Relaxed structures from a DFT study of Si on Hf's site in HfO2 (Pca21)

They can include metastable forms and reference structures, such as a clean host or a free molecule. Learned potentials proposed many of the starting structures, and made any amorphous part.

A periodic cell (Hf31O64Si, charge -1, atomic moments summing to 0.7 μB), relaxed in r2SCAN:
96
Lattice="10.4923 0 0 5.2462 -10.0601 0 5.2462 0 -10.1175" pbc="T T T"
Hf 18.495 -6.209 -10.093
Si 10.525 -8.574 -9.814
O 19.81 -9.668 -8.963
O 14.53 -9.872 -8.885
O 11.895 -5.197 -8.851
O 9.271 -4.8 -8.855
O 11.916 -0.156 -8.895
O 17.131 -5.214 -8.849
O 14.514 -4.815 -8.845
O 6.683 -0.21 -8.828
O 11.137 -7.859 -8.374
O 11.218 -2.828 -8.353
O 16.42 -7.864 -8.324
O 13.792 -7.2 -8.319
O 5.937 -2.845 -8.308
O 8.583 -2.171 -8.301
O 13.829 -2.089 -8.328
O 8.531 -7.126 -8.248
Hf 5.096 -1.11 -7.662
Hf 12.94 -8.911 -7.619
Hf 18.171 -8.85 -7.615
Hf 15.541 -6.186 -7.585
Hf 10.291 -6.126 -7.569
Hf 7.676 -3.829 -7.595
Hf 12.951 -3.813 -7.598
Hf 10.314 -1.165 -7.62
O 14.312 -9.866 -6.369
O 9.076 -9.849 -6.386
O 11.695 -0.164 -6.382
O 6.421 -5.199 -6.322
O 11.68 -5.172 -6.326
O 9.055 -4.824 -6.325
O 14.29 -4.83 -6.317
O 6.438 -0.16 -6.334
O 7.151 -7.87 -5.8
O 12.39 -7.861 -5.823
O 9.786 -7.183 -5.792
O 15.015 -7.194 -5.789
O 7.157 -2.849 -5.786
O 12.403 -2.825 -5.805
O 4.548 -2.152 -5.829
O 9.799 -2.157 -5.808
Hf 10.649 -8.87 -5.068
Hf 15.908 -8.891 -5.087
Hf 5.396 -3.83 -5.06
Hf 8.051 -1.174 -5.068
Hf 13.293 -1.147 -5.092
Hf 8.033 -6.209 -5.049
Hf 13.282 -6.201 -5.046
Hf 10.663 -3.82 -5.031
O 14.526 -9.862 -3.856
O 11.893 -0.153 -3.88
O 9.28 -9.888 -3.831
O 6.661 -5.223 -3.785
O 11.923 -5.202 -3.796
O 9.291 -4.855 -3.804
O 14.56 -4.867 -3.785
O 6.656 -0.192 -3.821
O 5.93 -7.888 -3.272
O 11.19 -7.878 -3.28
O 8.57 -7.224 -3.269
O 5.951 -2.849 -3.268
O 3.331 -2.198 -3.306
O 8.594 -2.211 -3.319
O 13.823 -7.205 -3.225
O 11.204 -2.859 -3.234
Hf 12.938 -8.91 -2.551
Hf 5.058 -1.163 -2.553
Hf 7.633 -8.909 -2.474
Hf 5.091 -6.229 -2.508
Hf 10.299 -6.215 -2.534
Hf 12.947 -3.853 -2.508
Hf 7.7 -3.843 -2.544
Hf 10.337 -1.128 -2.502
O 14.192 -10.023 -1.417
O 1.408 -0.421 -1.419
O 9.116 -9.833 -1.279
O 6.425 -5.198 -1.263
O 11.676 -5.235 -1.273
O 3.817 -4.918 -1.264
O 9.048 -4.845 -1.276
O 6.404 -0.179 -1.29
O 7.153 -7.855 -0.752
O 7.152 -2.832 -0.753
O 4.506 -2.191 -0.773
O 12.416 -7.893 -0.731
O 9.789 -7.18 -0.72
O 1.95 -2.943 -0.664
O 9.795 -2.189 -0.722
O 4.548 -7.251 -0.525
Hf 8.038 -1.147 -0.051
Hf 10.649 -8.881 -0.031
Hf 8.012 -6.22 -0.009
Hf 10.656 -3.861 -0.005
Hf 5.401 -3.842 -0.013
Hf 2.75 -1.143 -0.039

A periodic cell (Hf31O64Si, charge +4), relaxed in HSE06:
96
Lattice="10.4923 0 0 5.2462 -10.0601 0 5.2462 0 -10.1175" pbc="T T T"
Si 10.586 -9.576 -10.098
Hf 15.986 -9.023 -10.089
Hf 10.607 -3.882 -10.104
Hf 13.27 -1.233 -10.095
Hf 18.318 -6.161 -10.013
Hf 13.206 -5.984 -9.983
O 10.937 -7.926 -9.795
O 6.553 -0.169 -8.959
O 19.895 -9.961 -8.947
O 14.525 -9.875 -8.868
O 9.162 -4.789 -8.859
O 11.794 -5.186 -8.788
O 17.043 -5.173 -8.833
O 14.46 -4.791 -8.842
O 11.939 -0.157 -8.837
O 11.149 -7.86 -8.361
O 16.438 -7.831 -8.395
O 8.576 -7.197 -8.384
O 13.777 -7.167 -8.311
O 5.912 -2.848 -8.321
O 11.14 -2.836 -8.328
O 8.525 -2.102 -8.29
O 13.772 -2.141 -8.279
Hf 12.968 -8.906 -7.621
Hf 10.224 -6.095 -7.559
Hf 7.643 -3.793 -7.571
Hf 18.172 -8.825 -7.549
Hf 15.514 -6.197 -7.55
Hf 12.888 -3.8 -7.528
Hf 5.066 -1.2 -7.541
Hf 10.309 -1.172 -7.533
O 9.06 -9.859 -6.376
O 6.46 -0.158 -6.368
O 14.306 -9.83 -6.316
O 6.422 -5.186 -6.33
O 11.647 -5.176 -6.291
O 9.045 -4.804 -6.33
O 14.273 -4.839 -6.314
O 11.672 -0.14 -6.307
O 12.347 -7.838 -5.909
O 9.726 -7.2 -5.867
O 17.593 -7.854 -5.808
O 7.12 -2.817 -5.779
O 12.35 -2.814 -5.784
O 4.501 -2.154 -5.764
O 9.75 -2.135 -5.755
O 15.005 -7.176 -5.747
Hf 10.655 -8.852 -5.1
Hf 8.015 -6.184 -5.09
Hf 13.231 -6.203 -5.066
Hf 5.388 -3.831 -5.073
Hf 13.258 -1.156 -5.077
Hf 8.007 -1.143 -5.051
Hf 15.873 -8.865 -5.024
Hf 10.636 -3.812 -5.036
O 9.261 -9.868 -3.845
O 14.498 -9.865 -3.768
O 6.638 -5.214 -3.806
O 11.887 -5.202 -3.774
O 9.246 -4.818 -3.809
O 14.496 -4.801 -3.803
O 6.621 -0.164 -3.811
O 11.879 -0.204 -3.777
O 8.644 -7.229 -3.377
O 11.256 -7.845 -3.317
O 3.315 -2.173 -3.263
O 6.019 -7.879 -3.168
O 13.888 -7.217 -3.246
O 5.958 -2.893 -3.236
O 11.203 -2.867 -3.213
O 8.573 -2.145 -3.212
Hf 5.118 -6.129 -2.682
Hf 7.801 -8.917 -2.639
Hf 10.319 -6.151 -2.63
Hf 5.072 -1.196 -2.577
Hf 10.329 -1.154 -2.561
Hf 12.948 -8.869 -2.541
Hf 12.945 -3.857 -2.506
Hf 7.699 -3.838 -2.528
O 9.141 -9.97 -1.311
O 9.072 -4.867 -1.266
O 6.549 -0.26 -1.269
O 14.513 -9.713 -1.171
O 6.406 -5.322 -1.233
O 3.82 -5.167 -1.244
O 11.611 -5.235 -1.239
O 1.198 -0.037 -1.199
O 8.174 -7.75 -0.855
O 12.365 -7.865 -0.763
O 9.577 -7.385 -0.819
O 4.504 -2.267 -0.786
O 7.182 -2.961 -0.662
O 1.914 -2.887 -0.707
O 9.803 -2.085 -0.716
Hf 10.614 -3.818 -0.007
Hf 2.825 -1.206 -0.008

A periodic cell (Hf31O64Si, charge +3, net moment 1 μB), relaxed in HSE06:
96
Lattice="10.4923 0 0 5.2462 -10.0601 0 5.2462 0 -10.1175" pbc="T T T"
Hf 15.956 -8.863 -10.06
Hf 13.295 -6.204 -10.091
Hf 10.696 -3.909 -10.103
Hf 13.256 -1.248 -10.064
Hf 18.494 -6.179 -10.028
Hf 8.147 -1.319 -9.971
Si 10.78 -8.798 -9.72
O 6.659 -0.024 -9.132
O 19.946 -9.714 -8.936
O 14.524 -4.847 -8.864
O 14.619 -9.91 -8.836
O 11.911 -5.235 -8.835
O 17.147 -5.176 -8.842
O 9.285 -4.81 -8.836
O 11.997 -0.15 -8.797
O 6.048 -2.765 -8.394
O 11.259 -2.834 -8.351
O 11.194 -7.934 -8.291
O 16.493 -7.837 -8.349
O 13.853 -7.214 -8.333
O 13.874 -2.141 -8.323
O 8.564 -7.127 -8.241
O 8.645 -2.16 -8.199
Hf 13.026 -8.891 -7.593
Hf 10.335 -6.186 -7.565
Hf 15.582 -6.183 -7.56
Hf 12.963 -3.852 -7.568
Hf 5.097 -1.142 -7.627
Hf 18.246 -8.833 -7.546
Hf 7.71 -3.858 -7.536
Hf 10.424 -1.174 -7.509
O 6.516 -0.194 -6.435
O 9.118 -9.87 -6.35
O 14.373 -9.859 -6.323
O 6.47 -5.193 -6.317
O 11.738 -5.214 -6.322
O 9.115 -4.831 -6.317
O 14.344 -4.841 -6.319
O 11.746 -0.164 -6.229
O 7.17 -7.877 -5.767
O 12.433 -7.899 -5.808
O 9.798 -7.196 -5.779
O 15.045 -7.206 -5.788
O 7.163 -2.857 -5.77
O 12.412 -2.833 -5.813
O 4.549 -2.145 -5.825
O 9.823 -2.152 -5.731
Hf 10.679 -8.899 -5.105
Hf 8.05 -6.188 -5.069
Hf 13.297 -6.21 -5.059
Hf 10.682 -3.87 -5.061
Hf 8.048 -1.159 -5.089
Hf 15.907 -8.868 -5.011
Hf 5.409 -3.813 -5.043
Hf 13.305 -1.171 -5.033
O 14.513 -9.884 -3.785
O 9.275 -9.836 -3.791
O 6.648 -5.22 -3.788
O 11.924 -5.24 -3.783
O 14.544 -4.857 -3.79
O 9.289 -4.845 -3.789
O 6.633 -0.197 -3.84
O 11.921 -0.224 -3.593
O 6.004 -7.856 -3.268
O 11.208 -7.872 -3.294
O 8.584 -7.176 -3.262
O 11.232 -2.909 -3.273
O 3.374 -2.228 -3.311
O 8.575 -2.2 -3.291
O 13.877 -7.22 -3.238
O 5.962 -2.862 -3.226
Hf 7.739 -8.81 -2.551
Hf 12.885 -8.847 -2.597
Hf 5.117 -6.191 -2.576
Hf 10.265 -1.3 -2.596
Hf 10.335 -6.185 -2.534
Hf 7.707 -3.878 -2.532
Hf 12.974 -3.888 -2.53
Hf 5.04 -1.19 -2.525
O 8.824 -10.016 -1.263
O 14.245 -9.938 -1.269
O 6.482 -5.293 -1.252
O 9.087 -4.881 -1.254
O 6.426 -0.159 -1.258
O 11.697 -5.196 -1.236
O 3.853 -4.988 -1.243
O 15.657 -9.758 -1.139
O 9.662 -7.336 -0.801
O 1.874 -2.754 -0.821
O 9.75 -2.192 -0.766
O 12.459 -7.85 -0.748
O 7.173 -2.895 -0.725
O 4.552 -2.243 -0.727
O 6.895 -8.022 -0.585
O 4.722 -7.447 -0.424
Hf 10.659 -3.835 -0.005

A periodic cell (Hf31O64Si, charge +2), relaxed in HSE06:
96
Lattice="10.4923 0 0 5.2462 -10.0601 0 5.2462 0 -10.1175" pbc="T T T"
Hf 15.937 -8.881 -10.079
Hf 13.27 -6.257 -10.101
Hf 18.556 -6.267 -10.052
Hf 10.696 -3.91 -10.094
Hf 13.262 -1.24 -10.071
Hf 8.129 -1.308 -9.965
Si 10.744 -8.646 -9.827
O 6.639 -0.032 -9.123
O 19.922 -9.669 -8.958
O 14.534 -4.846 -8.858
O 14.6 -9.914 -8.833
O 11.925 -5.229 -8.833
O 17.151 -5.193 -8.849
O 9.292 -4.811 -8.823
O 11.98 -0.165 -8.804
O 11.201 -7.884 -8.357
O 16.482 -7.858 -8.353
O 6.052 -2.765 -8.402
O 13.856 -7.216 -8.329
O 11.26 -2.84 -8.334
O 13.877 -2.128 -8.327
O 8.545 -7.114 -8.191
O 8.643 -2.17 -8.204
Hf 5.107 -1.101 -7.685
Hf 13.007 -8.903 -7.627
Hf 18.241 -8.841 -7.556
Hf 10.335 -6.175 -7.564
Hf 15.593 -6.189 -7.574
Hf 12.979 -3.854 -7.573
Hf 7.702 -3.88 -7.55
Hf 10.417 -1.174 -7.51
O 9.122 -9.872 -6.365
O 6.51 -0.194 -6.444
O 14.362 -9.866 -6.333
O 6.469 -5.202 -6.313
O 11.742 -5.212 -6.325
O 9.112 -4.829 -6.306
O 14.347 -4.849 -6.313
O 11.747 -0.174 -6.224
O 7.173 -7.888 -5.761
O 12.425 -7.901 -5.83
O 9.803 -7.196 -5.776
O 15.049 -7.218 -5.79
O 7.169 -2.868 -5.769
O 12.421 -2.84 -5.809
O 4.56 -2.148 -5.834
O 9.827 -2.156 -5.734
Hf 10.673 -8.903 -5.113
Hf 8.044 -6.195 -5.06
Hf 13.307 -6.222 -5.062
Hf 10.688 -3.874 -5.061
Hf 8.05 -1.17 -5.093
Hf 15.91 -8.871 -5.007
Hf 5.407 -3.821 -5.032
Hf 13.324 -1.177 -5.037
O 9.288 -9.855 -3.799
O 14.518 -9.896 -3.792
O 6.66 -5.229 -3.775
O 11.929 -5.246 -3.791
O 9.299 -4.854 -3.783
O 14.553 -4.886 -3.772
O 6.636 -0.203 -3.848
O 11.932 -0.231 -3.569
O 5.997 -7.863 -3.263
O 11.2 -7.88 -3.312
O 8.583 -7.186 -3.256
O 11.23 -2.91 -3.279
O 3.384 -2.247 -3.32
O 8.58 -2.207 -3.288
O 13.862 -7.234 -3.236
O 5.969 -2.869 -3.222
Hf 12.867 -8.857 -2.601
Hf 10.271 -1.302 -2.593
Hf 7.734 -8.8 -2.504
Hf 5.097 -6.236 -2.501
Hf 10.341 -6.192 -2.525
Hf 7.708 -3.893 -2.525
Hf 12.976 -3.9 -2.529
Hf 5.038 -1.201 -2.522
O 8.877 -10.036 -1.268
O 14.234 -9.927 -1.283
O 11.699 -5.193 -1.251
O 6.436 -0.183 -1.265
O 15.636 -9.7 -1.166
O 6.482 -5.291 -1.241
O 3.842 -4.949 -1.233
O 9.082 -4.899 -1.247
O 12.373 -7.863 -0.779
O 9.669 -7.336 -0.806
O 1.87 -2.739 -0.836
O 9.763 -2.182 -0.76
O 7.178 -2.895 -0.718
O 4.554 -2.247 -0.713
O 6.991 -8.075 -0.611
O 4.591 -7.339 -0.432
Hf 10.67 -3.854 -0.004

A periodic cell (Hf31O64Si, charge +1, net moment 1 μB), relaxed in HSE06:
96
Lattice="10.4923 0 0 5.2462 -10.0601 0 5.2462 0 -10.1175" pbc="T T T"
Hf 15.913 -8.868 -10.085
Hf 13.283 -6.17 -10.077
Hf 10.671 -3.874 -10.106
Hf 15.892 -3.844 -10.116
Hf 8.055 -1.226 -10.074
Hf 18.451 -6.183 -10.022
Si 10.958 -8.947 -9.838
O 20.066 -9.817 -9.112
O 6.748 -0.056 -8.895
O 14.604 -9.887 -8.849
O 11.916 -5.204 -8.819
O 17.155 -5.181 -8.82
O 9.3 -4.843 -8.832
O 14.528 -4.819 -8.833
O 12.005 -0.12 -8.833
O 11.189 -7.937 -8.372
O 6.01 -2.794 -8.356
O 11.242 -2.818 -8.362
O 16.476 -7.82 -8.334
O 8.6 -7.178 -8.303
O 13.837 -7.182 -8.298
O 8.608 -2.16 -8.302
O 13.857 -2.108 -8.293
Hf 18.209 -8.823 -7.565
Hf 10.347 -6.214 -7.561
Hf 12.952 -3.811 -7.559
Hf 10.373 -1.168 -7.568
Hf 5.113 -1.132 -7.641
Hf 13.011 -8.853 -7.54
Hf 15.564 -6.176 -7.546
Hf 7.721 -3.834 -7.543
O 9.105 -9.856 -6.406
O 6.486 -0.178 -6.354
O 14.36 -9.867 -6.332
O 6.449 -5.193 -6.302
O 11.701 -5.194 -6.3
O 9.078 -4.857 -6.307
O 14.318 -4.826 -6.299
O 11.726 -0.174 -6.292
O 7.154 -7.868 -5.805
O 12.39 -7.861 -5.797
O 9.773 -7.216 -5.779
O 15.016 -7.206 -5.783
O 7.154 -2.849 -5.782
O 12.394 -2.83 -5.788
O 9.787 -2.184 -5.82
O 4.54 -2.139 -5.808
Hf 10.658 -8.904 -5.063
Hf 8.055 -1.17 -5.062
Hf 13.294 -1.155 -5.06
Hf 15.906 -8.888 -5.048
Hf 8.036 -6.207 -5.03
Hf 13.276 -6.19 -5.032
Hf 5.401 -3.81 -5.046
Hf 10.656 -3.838 -5.014
O 9.25 -9.862 -3.813
O 14.524 -9.866 -3.835
O 6.64 -5.212 -3.778
O 11.908 -5.224 -3.766
O 9.277 -4.876 -3.784
O 14.533 -4.843 -3.777
O 6.636 -0.21 -3.81
O 11.897 -0.206 -3.714
O 5.961 -7.863 -3.297
O 11.169 -7.882 -3.274
O 3.327 -2.208 -3.297
O 8.604 -2.228 -3.331
O 8.523 -7.215 -3.201
O 13.846 -7.214 -3.231
O 5.949 -2.852 -3.244
O 11.199 -2.872 -3.222
Hf 12.909 -8.9 -2.55
Hf 5.102 -6.198 -2.583
Hf 7.61 -8.888 -2.463
Hf 10.295 -6.221 -2.517
Hf 12.931 -3.866 -2.513
Hf 7.704 -3.842 -2.53
Hf 5.032 -1.174 -2.534
Hf 10.275 -1.139 -2.47
O 8.807 -0.054 -1.45
O 8.938 -9.938 -1.258
O 6.435 -5.271 -1.238
O 11.669 -5.226 -1.229
O 3.83 -5.046 -1.233
O 9.057 -4.855 -1.249
O 6.303 -0.147 -1.247
O 6.189 -10.049 -1.111
O 1.902 -2.841 -0.754
O 4.496 -2.252 -0.764
O 12.488 -7.873 -0.722
O 9.725 -7.248 -0.732
O 7.145 -2.865 -0.748
O 9.76 -2.223 -0.732
O 4.822 -7.694 -0.63
O 7.027 -7.91 -0.541
Hf 8.028 -1.185 -0.012

A periodic cell (Hf31O64Si), relaxed in HSE06:
96
Lattice="10.4923 0 0 5.2462 -10.0601 0 5.2462 0 -10.1175" pbc="T T T"
Hf 15.894 -8.861 -10.075
Hf 18.57 -6.287 -10.065
Hf 13.284 -6.188 -10.08
Hf 10.684 -3.877 -10.097
Hf 13.269 -1.193 -10.115
Si 10.837 -8.721 -9.978
Hf 8.061 -1.252 -10.019
O 20.023 -9.749 -9.126
O 6.734 -0.102 -8.903
O 14.595 -9.906 -8.842
O 11.947 -5.194 -8.81
O 17.192 -5.221 -8.843
O 9.335 -4.857 -8.818
O 14.558 -4.819 -8.825
O 11.991 -0.137 -8.829
O 11.185 -7.899 -8.433
O 6.036 -2.802 -8.364
O 11.269 -2.813 -8.352
O 16.47 -7.853 -8.309
O 13.854 -7.194 -8.302
O 8.644 -2.203 -8.285
O 13.88 -2.102 -8.296
O 8.59 -7.168 -8.249
Hf 5.135 -1.095 -7.7
Hf 12.989 -8.879 -7.592
Hf 18.219 -8.838 -7.571
Hf 15.585 -6.185 -7.554
Hf 7.719 -3.879 -7.551
Hf 12.98 -3.809 -7.554
Hf 10.385 -1.171 -7.556
Hf 10.362 -6.208 -7.547
O 9.123 -9.86 -6.417
O 6.488 -0.181 -6.365
O 14.351 -9.868 -6.343
O 6.455 -5.203 -6.3
O 11.714 -5.185 -6.3
O 9.085 -4.859 -6.294
O 14.329 -4.836 -6.294
O 11.738 -0.18 -6.283
O 7.169 -7.883 -5.792
O 12.386 -7.857 -5.841
O 9.784 -7.215 -5.769
O 15.028 -7.213 -5.781
O 7.169 -2.862 -5.782
O 12.407 -2.831 -5.785
O 9.805 -2.175 -5.805
O 4.557 -2.147 -5.816
Hf 10.665 -8.91 -5.071
Hf 8.059 -1.176 -5.063
Hf 13.318 -1.158 -5.059
Hf 15.91 -8.891 -5.043
Hf 8.035 -6.214 -5.015
Hf 13.292 -6.207 -5.036
Hf 5.407 -3.816 -5.032
Hf 10.665 -3.835 -5.008
O 9.27 -9.874 -3.819
O 14.529 -9.867 -3.837
O 6.656 -5.212 -3.767
O 11.915 -5.224 -3.781
O 9.292 -4.882 -3.778
O 14.544 -4.868 -3.762
O 6.645 -0.207 -3.812
O 11.908 -0.212 -3.698
O 5.948 -7.853 -3.299
O 11.167 -7.882 -3.295
O 3.338 -2.225 -3.31
O 8.607 -2.236 -3.335
O 8.525 -7.215 -3.193
O 13.818 -7.22 -3.232
O 11.201 -2.871 -3.225
O 5.955 -2.848 -3.24
Hf 12.889 -8.897 -2.536
Hf 5.076 -6.244 -2.493
Hf 10.31 -6.222 -2.513
Hf 7.708 -3.853 -2.528
Hf 12.939 -3.878 -2.519
Hf 5.019 -1.182 -2.525
Hf 10.266 -1.135 -2.464
Hf 7.585 -8.867 -2.425
O 8.743 -0.103 -1.473
O 8.88 -9.987 -1.263
O 6.03 -9.881 -1.163
O 6.45 -5.257 -1.23
O 11.694 -5.227 -1.25
O 3.831 -4.968 -1.223
O 9.072 -4.857 -1.246
O 6.256 -0.142 -1.245
O 1.893 -2.805 -0.781
O 12.389 -7.886 -0.729
O 9.733 -7.246 -0.74
O 7.155 -2.863 -0.748
O 4.513 -2.252 -0.741
O 9.78 -2.22 -0.712
O 7.098 -7.907 -0.552
O 4.612 -7.48 -0.617
Hf 10.678 -3.866 -0.001

A periodic cell (Hf31O64Si, charge -1, net moment 1 μB), relaxed in HSE06:
96
Lattice="10.4923 0 0 5.2462 -10.0601 0 5.2462 0 -10.1175" pbc="T T T"
Hf 13.311 -6.169 -10.084
Hf 18.518 -6.219 -10.073
Hf 10.665 -3.853 -10.113
Hf 15.919 -3.859 -10.096
Hf 13.302 -1.144 -10.107
Si 10.855 -8.35 -9.996
O 14.509 -9.872 -8.859
O 11.844 -0.211 -8.875
O 19.66 -9.878 -8.823
O 11.901 -5.214 -8.831
O 17.144 -5.236 -8.828
O 14.526 -4.868 -8.838
O 9.273 -4.823 -8.835
O 6.682 -0.217 -8.81
O 11.177 -7.836 -8.416
O 16.439 -7.896 -8.304
O 8.555 -7.166 -8.252
O 13.809 -7.217 -8.298
O 5.94 -2.863 -8.293
O 11.196 -2.87 -8.309
O 8.578 -2.181 -8.279
O 13.83 -2.209 -8.308
Hf 5.064 -1.109 -7.655
Hf 12.945 -8.934 -7.598
Hf 18.2 -8.919 -7.621
Hf 15.563 -6.226 -7.558
Hf 7.676 -3.84 -7.574
Hf 12.941 -3.849 -7.562
Hf 10.312 -1.183 -7.606
Hf 10.286 -6.152 -7.547
O 11.719 -0.201 -6.358
O 9.095 -9.852 -6.304
O 14.332 -9.874 -6.344
O 6.436 -5.221 -6.3
O 11.68 -5.208 -6.29
O 14.305 -4.856 -6.305
O 9.06 -4.841 -6.302
O 6.449 -0.178 -6.319
O 7.16 -7.895 -5.77
O 12.385 -7.879 -5.809
O 9.786 -7.198 -5.766
O 15.022 -7.207 -5.754
O 7.16 -2.868 -5.761
O 12.403 -2.864 -5.763
O 4.541 -2.167 -5.795
O 9.798 -2.17 -5.782
Hf 15.921 -8.908 -5.071
Hf 5.399 -3.84 -5.054
Hf 8.051 -1.183 -5.054
Hf 13.3 -1.181 -5.069
Hf 10.656 -8.895 -5.046
Hf 8.028 -6.23 -5.031
Hf 13.273 -6.217 -5.032
Hf 10.654 -3.837 -5.007
O 11.894 -0.174 -3.858
O 9.264 -9.886 -3.779
O 14.523 -9.869 -3.832
O 6.647 -5.23 -3.774
O 11.907 -5.224 -3.769
O 9.278 -4.871 -3.779
O 14.531 -4.853 -3.782
O 6.649 -0.207 -3.796
O 11.187 -7.894 -3.252
O 3.324 -2.194 -3.263
O 8.588 -2.217 -3.3
O 5.943 -7.906 -3.225
O 8.552 -7.225 -3.215
O 13.826 -7.204 -3.206
O 5.942 -2.869 -3.239
O 11.193 -2.872 -3.209
Hf 7.658 -8.964 -2.516
Hf 12.946 -8.921 -2.523
Hf 5.091 -6.205 -2.53
Hf 10.308 -6.223 -2.516
Hf 12.938 -3.862 -2.494
Hf 7.699 -3.849 -2.518
Hf 5.062 -1.182 -2.512
Hf 10.318 -1.138 -2.467
O 14.194 -10.031 -1.383
O 1.391 -0.391 -1.389
O 3.841 -4.898 -1.254
O 9.082 -4.835 -1.25
O 6.41 -0.177 -1.268
O 9.105 -9.835 -1.248
O 11.695 -5.255 -1.244
O 6.471 -5.24 -1.247
O 12.432 -7.903 -0.701
O 9.756 -7.201 -0.707
O 1.955 -2.945 -0.652
O 7.152 -2.859 -0.728
O 4.521 -2.186 -0.728
O 9.8 -2.197 -0.702
O 7.091 -7.919 -0.627
O 4.632 -7.182 -0.582
Hf 10.65 -8.899 -0.001
Hf 2.747 -1.153 -0.006

A periodic cell (Hf31O64Si, charge -2), relaxed in HSE06:
96
Lattice="10.4923 0 0 5.2462 -10.0601 0 5.2462 0 -10.1175" pbc="T T T"
Hf 15.886 -8.889 -10.112
Si 10.779 -8.418 -10.114
Hf 13.3 -6.18 -10.093
Hf 18.54 -6.201 -10.091
Hf 10.659 -3.851 -10.113
Hf 15.919 -3.867 -10.084
Hf 13.282 -1.16 -10.083
O 14.494 -9.868 -8.856
O 11.812 -0.218 -8.874
O 19.591 -9.958 -8.754
O 11.908 -5.204 -8.845
O 17.153 -5.249 -8.826
O 14.537 -4.883 -8.834
O 9.278 -4.829 -8.833
O 6.704 -0.304 -8.755
O 11.226 -7.821 -8.42
O 16.441 -7.903 -8.292
O 8.566 -7.188 -8.271
O 13.829 -7.225 -8.306
O 5.936 -2.893 -8.271
O 11.201 -2.867 -8.305
O 13.846 -2.269 -8.317
O 8.598 -2.209 -8.278
Hf 12.903 -8.926 -7.616
Hf 18.192 -8.928 -7.614
Hf 10.303 -6.195 -7.576
Hf 15.564 -6.23 -7.563
Hf 7.684 -3.854 -7.573
Hf 12.939 -3.867 -7.562
Hf 10.299 -1.18 -7.608
Hf 5.063 -1.13 -7.637
O 11.715 -0.205 -6.357
O 14.322 -9.872 -6.344
O 9.089 -9.848 -6.272
O 6.438 -5.223 -6.298
O 11.68 -5.222 -6.296
O 14.308 -4.859 -6.304
O 9.064 -4.843 -6.3
O 6.433 -0.171 -6.297
O 7.157 -7.89 -5.77
O 12.388 -7.885 -5.787
O 9.789 -7.202 -5.777
O 15.02 -7.202 -5.751
O 7.16 -2.859 -5.765
O 12.404 -2.869 -5.757
O 4.535 -2.169 -5.784
O 9.797 -2.166 -5.78
Hf 15.915 -8.905 -5.073
Hf 5.405 -3.841 -5.053
Hf 8.05 -1.174 -5.051
Hf 13.291 -1.175 -5.053
Hf 10.646 -8.895 -5.035
Hf 8.034 -6.227 -5.036
Hf 13.275 -6.218 -5.029
Hf 10.649 -3.84 -5.021
O 11.887 -0.154 -3.864
O 9.264 -9.888 -3.763
O 14.523 -9.855 -3.826
O 6.66 -5.213 -3.782
O 11.903 -5.218 -3.774
O 9.282 -4.866 -3.78
O 14.529 -4.845 -3.788
O 6.648 -0.206 -3.786
O 3.322 -2.19 -3.258
O 8.594 -2.215 -3.312
O 5.938 -7.882 -3.239
O 11.187 -7.889 -3.243
O 8.571 -7.226 -3.239
O 13.82 -7.192 -3.194
O 5.94 -2.858 -3.243
O 11.182 -2.864 -3.215
Hf 7.652 -8.945 -2.496
Hf 12.937 -8.917 -2.515
Hf 5.093 -6.186 -2.521
Hf 10.309 -6.214 -2.515
Hf 7.702 -3.84 -2.522
Hf 12.927 -3.849 -2.496
Hf 5.062 -1.171 -2.502
Hf 10.316 -1.135 -2.449
O 1.463 -0.469 -1.435
O 8.875 -0.048 -1.411
O 6.48 -5.195 -1.264
O 3.836 -4.82 -1.268
O 9.081 -4.831 -1.253
O 6.383 -0.157 -1.261
O 9.112 -9.812 -1.237
O 11.703 -5.253 -1.25
O 7.142 -7.859 -0.702
O 12.459 -7.906 -0.689
O 9.793 -7.177 -0.705
O 7.144 -2.848 -0.735
O 4.529 -2.166 -0.716
O 9.81 -2.202 -0.689
O 4.667 -7.014 -0.589
O 1.955 -2.959 -0.63
Hf 2.753 -1.157 0.001
